Crystal record: Hf2Ti2N4SO (Amm2)

This crystal was derived from HfTiN2O (Cm) by replacing 50% of the O by S in an ordered pattern.

How was it computed?
The geometry is from HSE06 (our DFT code, 420 eV cutoff) under symmetry constraints. Values from r2SCAN (our DFT code), the hybrid HISS+SOC (our DFT code) and the machine-learned potential SevenNet-0 follow a separate relaxation.

Computing times, on virtual CPUs of a shared AMD EPYC server
Method | k-points | One run
HSE06 (our DFT code) | 5×5×5 | 72 s on 4 CPUs
r2SCAN (our DFT code) | 5×5×5 | 70 s on 1 CPU
SCAN+rVV10 (VASP) | 5×5×5 | not given
SCAN (VASP) | 5×5×5 | not given
HISS+SOC (our DFT code) | 3×3×3 | 4.1 min on 6 CPUs
SevenNet-0 | n/a | under 1 s on 1 CPU
One run is the wall time to compute the 10-atom cell from scratch, at fixed geometry with those k-points, plus any analysis of its bands, orbitals and charges, which differs between methods. Semilocal runs correct the energies, forces and stresses of HISS+SOC (our DFT code) for a coarse k-mesh, and a single run's time leaves them out.

A machine-learned potential finds that this structure, once disturbed, distorts and gains at least 36 meV per atom. The formation energy's elemental references include the S8 molecule. HISS is a doubly range-separated hybrid on PBE, with exact exchange only at middle range.

What does the calculation predict?
Band gap (eV): HSE06 gives 1.64, r2SCAN gives 0.88, HISS+SOC gives 2.23
Formation energy (eV/atom): HSE06 gives −1.797, r2SCAN gives −1.901, SevenNet-0 gives −1.723
Volume per atom (Å³): HSE06 gives 16.85, r2SCAN gives 16.94, HISS+SOC gives 16.68, SevenNet-0 gives 17.25
Harmonic-mean hole mass (m_e): r2SCAN gives 0.61, HISS+SOC gives 0.60

In HSE06 the gap is indirect.

What is known of its stability?
At 0 K, HSE06 finds it unstable, with imaginary vibration at the zone centre (down to 84i cm⁻¹).

Where are the atoms?
The crystal is orthorhombic (Amm2). Its primitive cell in POSCAR format:
Hf2Ti2N4SO
1.0
0 5.4836 0
5.4752 0 -0.1388
-0.1423 -2.7418 -5.61
N S O Ti Hf
4 1 1 2 2
Direct
0.6755 0.2361 0.8455
0.17 0.7491 0.8455
0.17 0.2361 0.8455
0.6755 0.7491 0.8455
0.6859 0.4926 0.3717
0.1919 0.9926 0.3839
0.8782 0.4926 0.7564
0.3534 0.9926 0.7069
0.0064 0.9926 0.0128
0.481 0.4926 0.9621